Relaxed structures: WRe3B8

Biaxial strain was applied to WRe3B8 in the (001) plane. Positive strain is tensile. Indices refer to the conventional cell of the ordered crystal (Imm2). On the hexagonal axes of the simpler crystal in which W and Re aren't told apart, (001) is of the type {10-10}. The atoms and the rest of the lattice relaxed, so that the only stress is the imposed one.

WRe3B8 (Imm2), -1.2% biaxial strain in the (001) plane, relaxed in PBEsol (GPAW):
{"group": "Imm2", "cell": {"a": 2.856, "b": 14.869, "c": 5.045}, "sites": [["B", "4d", 0, 0.1034, 0.6637], ["B", "4d", 0, 0.149, 0.3348], ["B", "4d", 0, 0.3511, 0.3341], ["B", "4d", 0, 0.3983, 0.6669], ["Re", "2a", 0, 0, 0.3331], ["Re", "4d", 0, 0.2505, 0.666], ["W", "2b", 0, 0.5, 0.3357]]}

WRe3B8 (Imm2), +1.2% biaxial strain in the (001) plane, relaxed in PBEsol (GPAW):
{"group": "Imm2", "cell": {"a": 2.926, "b": 15.231, "c": 4.983}, "sites": [["B", "4d", 0, 0.1037, 0.3337], ["B", "4d", 0, 0.1489, 0.6673], ["B", "4d", 0, 0.3515, 0.6677], ["B", "4d", 0, 0.3979, 0.3311], ["Re", "2a", 0, 0, 0.6684], ["Re", "4d", 0, 0.2506, 0.3328], ["W", "2b", 0, 0.5, 0.6665]]}

WRe3B8 (Imm2), +2.4% biaxial strain in the (001) plane, relaxed in PBEsol (GPAW):
{"group": "Imm2", "cell": {"a": 2.96, "b": 15.411, "c": 4.956}, "sites": [["B", "4d", 0, 0.1039, 0.6675], ["B", "4d", 0, 0.1489, 0.3318], ["B", "4d", 0, 0.3517, 0.3315], ["B", "4d", 0, 0.3977, 0.6698], ["Re", "2a", 0, 0, 0.3311], ["Re", "4d", 0, 0.2507, 0.6676], ["W", "2b", 0, 0.5, 0.3328]]}

WRe3B8 (Imm2), +2.4% biaxial strain in the (001) plane, other dimensions held, relaxed in PBEsol (GPAW):
{"group": "Imm2", "cell": {"a": 2.96, "b": 15.411, "c": 5.014}, "sites": [["B", "4d", 0, 0.1038, 0.6667], ["B", "4d", 0, 0.1489, 0.3325], ["B", "4d", 0, 0.3516, 0.3321], ["B", "4d", 0, 0.3978, 0.6691], ["Re", "2a", 0, 0, 0.3314], ["Re", "4d", 0, 0.2507, 0.6673], ["W", "2b", 0, 0.5, 0.3334]]}
